Relaxed structures: MgTe

In MgTe, one Mg atom in 21 (site 1 of 3) was replaced by Ca or In. All runs used one cell of 42 atoms, in which the atoms and the lattice relaxed.

Ca substituting for Mg (site 1 of 3) in MgTe (R3m), 1 in 21, relaxed in HSE06:
{"group": "R3", "cell": {"a": 12.163, "c": 33.655}, "sites": [["Ca", "3a", 0, 0, 0.0006], ["Mg", "3a", 0, 0, 0.5555], ["Mg", "3a", 0, 0, 0.779], ["Mg", "9b", 0.0434, 0.2335, 0.6668], ["Mg", "9b", 0.0447, 0.2363, 0.4443], ["Mg", "9b", 0.0471, 0.2377, 0.2221], ["Mg", "9b", 0.1397, 0.7146, 0.7791], ["Mg", "9b", 0.1408, 0.7071, 0.9996], ["Mg", "9b", 0.1418, 0.7166, 0.5548], ["Te", "3a", 0, 0, 0.472], ["Te", "3a", 0, 0, 0.6953], ["Te", "3a", 0, 0, 0.9108], ["Te", "9b", 0.0412, 0.2354, 0.3608], ["Te", "9b", 0.0461, 0.2371, 0.5833], ["Te", "9b", 0.047, 0.2369, 0.1386], ["Te", "9b", 0.1285, 0.7187, 0.6963], ["Te", "9b", 0.142, 0.7136, 0.9161], ["Te", "9b", 0.145, 0.7187, 0.4719]]}

Ca substituting for Mg (site 1 of 3) in MgTe (R3m), 1 in 21, relaxed in PBEsol:
{"group": "R3", "cell": {"a": 12.117, "c": 33.485}, "sites": [["Ca", "3a", 0, 0, 0.0007], ["Mg", "3a", 0, 0, 0.5556], ["Mg", "3a", 0, 0, 0.7793], ["Mg", "9b", 0.0431, 0.2334, 0.6669], ["Mg", "9b", 0.0447, 0.2362, 0.4443], ["Mg", "9b", 0.0471, 0.2377, 0.2221], ["Mg", "9b", 0.1397, 0.7145, 0.7791], ["Mg", "9b", 0.1406, 0.707, 0.9995], ["Mg", "9b", 0.1419, 0.7168, 0.555], ["Te", "3a", 0, 0, 0.472], ["Te", "3a", 0, 0, 0.6955], ["Te", "3a", 0, 0, 0.9112], ["Te", "9b", 0.0409, 0.2351, 0.3607], ["Te", "9b", 0.0459, 0.237, 0.5833], ["Te", "9b", 0.047, 0.2368, 0.1385], ["Te", "9b", 0.1293, 0.7186, 0.6961], ["Te", "9b", 0.1421, 0.7137, 0.916], ["Te", "9b", 0.145, 0.7188, 0.4719]]}

Ca substituting for Mg (site 1 of 3) in MgTe (R3m), 1 in 21, relaxed in r2SCAN:
{"group": "R3", "cell": {"a": 12.163, "c": 33.687}, "sites": [["Ca", "3a", 0, 0, 0.9994], ["Mg", "3a", 0, 0, 0.2211], ["Mg", "3a", 0, 0, 0.4445], ["Mg", "9b", 0.0406, 0.8076, 0.6671], ["Mg", "9b", 0.0479, 0.8065, 0.8876], ["Mg", "9b", 0.0499, 0.8085, 0.1118], ["Mg", "9b", 0.1418, 0.4303, 0.2224], ["Mg", "9b", 0.1427, 0.429, 0.4446], ["Mg", "9b", 0.1431, 0.433, 0.9998], ["Te", "3a", 0, 0, 0.089], ["Te", "3a", 0, 0, 0.3047], ["Te", "3a", 0, 0, 0.528], ["Te", "9b", 0.047, 0.8087, 0.7505], ["Te", "9b", 0.0519, 0.7955, 0.9704], ["Te", "9b", 0.0519, 0.8116, 0.1947], ["Te", "9b", 0.1392, 0.4313, 0.3058], ["Te", "9b", 0.1424, 0.4295, 0.0833], ["Te", "9b", 0.1435, 0.4298, 0.5281]]}

In substituting for Mg (site 1 of 3) in MgTe (R3m), 1 in 21, spin-polarized, relaxed in HSE06:
{"group": "R3", "cell": {"a": 12.154, "c": 33.622}, "sites": [["In", "3a", 0, 0, 0.0006], ["Mg", "3a", 0, 0, 0.5555], ["Mg", "3a", 0, 0, 0.7789], ["Mg", "9b", 0.0433, 0.234, 0.6667], ["Mg", "9b", 0.0457, 0.2368, 0.4444], ["Mg", "9b", 0.0471, 0.2378, 0.2221], ["Mg", "9b", 0.1408, 0.7144, 0.779], ["Mg", "9b", 0.1417, 0.7163, 0.5551], ["Mg", "9b", 0.1419, 0.7091, 0.9996], ["Te", "3a", 0, 0, 0.472], ["Te", "3a", 0, 0, 0.6952], ["Te", "3a", 0, 0, 0.9119], ["Te", "9b", 0.0428, 0.2358, 0.3609], ["Te", "9b", 0.0463, 0.2372, 0.5832], ["Te", "9b", 0.0472, 0.2374, 0.1386], ["Te", "9b", 0.1308, 0.7182, 0.696], ["Te", "9b", 0.1423, 0.7137, 0.9161], ["Te", "9b", 0.1443, 0.7175, 0.472]]}

In substituting for Mg (site 1 of 3) in MgTe (R3m), 1 in 21, spin-polarized, relaxed in PBEsol:
{"group": "R3", "cell": {"a": 12.107, "c": 33.475}, "sites": [["In", "3a", 0, 0, 0.0001], ["Mg", "3a", 0, 0, 0.5556], ["Mg", "3a", 0, 0, 0.7792], ["Mg", "9b", 0.0433, 0.2342, 0.6668], ["Mg", "9b", 0.0457, 0.2366, 0.4443], ["Mg", "9b", 0.0471, 0.2379, 0.2221], ["Mg", "9b", 0.1411, 0.7142, 0.7791], ["Mg", "9b", 0.1415, 0.7164, 0.5551], ["Mg", "9b", 0.1417, 0.7093, 0.9996], ["Te", "3a", 0, 0, 0.4721], ["Te", "3a", 0, 0, 0.6954], ["Te", "3a", 0, 0, 0.9119], ["Te", "9b", 0.0429, 0.2357, 0.3609], ["Te", "9b", 0.0462, 0.2372, 0.5833], ["Te", "9b", 0.0472, 0.2376, 0.1386], ["Te", "9b", 0.1326, 0.7179, 0.6958], ["Te", "9b", 0.1423, 0.7138, 0.9161], ["Te", "9b", 0.144, 0.7173, 0.4719]]}

In substituting for Mg (site 1 of 3) in MgTe (R3m), 1 in 21, spin-polarized, relaxed in r2SCAN:
{"group": "R3", "cell": {"a": 12.154, "c": 33.657}, "sites": [["In", "3a", 0, 0, 0.9993], ["Mg", "3a", 0, 0, 0.2212], ["Mg", "3a", 0, 0, 0.4445], ["Mg", "9b", 0.0426, 0.8087, 0.6671], ["Mg", "9b", 0.0477, 0.8075, 0.8877], ["Mg", "9b", 0.0496, 0.8084, 0.1115], ["Mg", "9b", 0.1423, 0.4299, 0.2223], ["Mg", "9b", 0.1425, 0.4325, 0], ["Mg", "9b", 0.1427, 0.4289, 0.4446], ["Te", "3a", 0, 0, 0.0881], ["Te", "3a", 0, 0, 0.3048], ["Te", "3a", 0, 0, 0.528], ["Te", "9b", 0.0471, 0.809, 0.7505], ["Te", "9b", 0.0508, 0.8109, 0.1947], ["Te", "9b", 0.0516, 0.7973, 0.9706], ["Te", "9b", 0.1404, 0.4309, 0.3058], ["Te", "9b", 0.1424, 0.4295, 0.0834], ["Te", "9b", 0.1431, 0.4293, 0.5281]]}
